Relaxed structures: YAlO3

Films of YAlO3 with (11-20) faces were cut to different thicknesses. Each has the bulk's composition, and bare surfaces. Indices refer to the conventional cell of the ordered crystal (R-3c). The in-plane lattice was held at the bulk's, and all atoms relaxed.

The (11-20) surface of YAlO3 (R-3c), 5.3 Å film, relaxed in PBEsol (VASP):
20
Lattice="5.1808 0.0001 0 -0.1527 7.379 0 0 0 17.8584" pbc="T T F"
O 2.636 2.58 6.7
O 4.434 6.275 6.7
Y 3.611 0.738 7.564
Y 3.535 4.427 7.566
O 1.021 0.738 7.748
O 0.945 4.427 7.695
Al 1.184 2.584 7.774
Al 0.705 6.271 7.774
O 4.625 2.589 8.443
O 2.445 6.265 8.443
O 2.035 2.589 9.415
O 5.035 6.266 9.415
O 3.611 0.738 10.11
Al 3.774 2.584 10.084
Al 3.295 6.271 10.084
O 3.535 4.427 10.164
Y 1.021 0.738 10.294
Y 0.945 4.427 10.292
O 0.046 2.58 11.158
O 1.843 6.275 11.158

The (11-20) surface of YAlO3 (R-3c), 7.9 Å film, relaxed in PBEsol (VASP):
30
Lattice="5.1808 0.0001 0 -0.1527 7.379 0 0 0 20.4867" pbc="T T F"
O 2.679 2.506 6.675
O 4.391 6.349 6.675
O 0.945 4.427 7.303
Y 3.535 4.427 7.436
Y 3.611 0.738 7.621
Al 1.165 2.641 7.688
Al 0.724 6.214 7.688
O 1.021 0.738 7.796
O 4.637 2.75 8.554
O 2.433 6.105 8.554
O 2.001 2.737 9.304
O -0.112 6.118 9.304
O 3.611 0.738 9.937
Y 1.021 0.738 10.158
Al 3.573 2.583 10.243
Al 3.497 6.272 10.243
Y 0.945 4.427 10.329
O 3.535 4.427 10.55
O -0.036 2.428 11.183
O 1.925 6.426 11.183
O 2.509 2.416 11.933
O 4.561 6.439 11.933
O 0.945 4.427 12.691
Al 0.8 2.524 12.799
Al 1.089 6.331 12.799
Y 3.535 4.427 12.865
Y 3.611 0.738 13.05
O 1.021 0.738 13.184
O 4.467 2.659 13.812
O 2.602 6.196 13.812

The (11-20) surface of YAlO3 (R-3c), 10.5 Å film, relaxed in PBEsol (VASP):
40
Lattice="5.1808 0.0001 0 -0.1527 7.379 0 0 0 23.115" pbc="T T F"
O 2.702 2.511 6.671
O 4.368 6.344 6.671
O 0.945 4.427 7.274
Y 3.535 4.427 7.454
Y 3.611 0.738 7.612
Al 1.179 2.645 7.676
Al 0.71 6.21 7.676
O 1.021 0.738 7.77
O 4.667 2.766 8.582
O 2.402 6.089 8.582
O 2.025 2.748 9.282
O 5.045 6.107 9.282
O 3.611 0.738 9.893
Y 1.021 0.738 10.145
Al 3.607 2.572 10.237
Al 3.463 6.283 10.237
Y 0.945 4.427 10.295
O 3.535 4.427 10.55
O -0.006 2.378 11.254
O 1.895 6.477 11.254
O 2.585 2.378 11.861
O 4.485 6.477 11.861
O 0.945 4.427 12.565
Y 3.535 4.427 12.82
Al 1.016 2.572 12.878
Al 0.873 6.283 12.878
Y 3.611 0.738 12.97
O 1.021 0.738 13.222
O 4.615 2.748 13.833
O 2.454 6.107 13.833
O 2.077 2.766 14.533
O 4.993 6.089 14.533
O 3.611 0.738 15.345
Al 3.77 2.645 15.439
Al 3.3 6.21 15.439
Y 1.021 0.738 15.503
Y 0.945 4.427 15.661
O 3.535 4.427 15.841
O 0.111 2.511 16.444
O 1.778 6.344 16.444
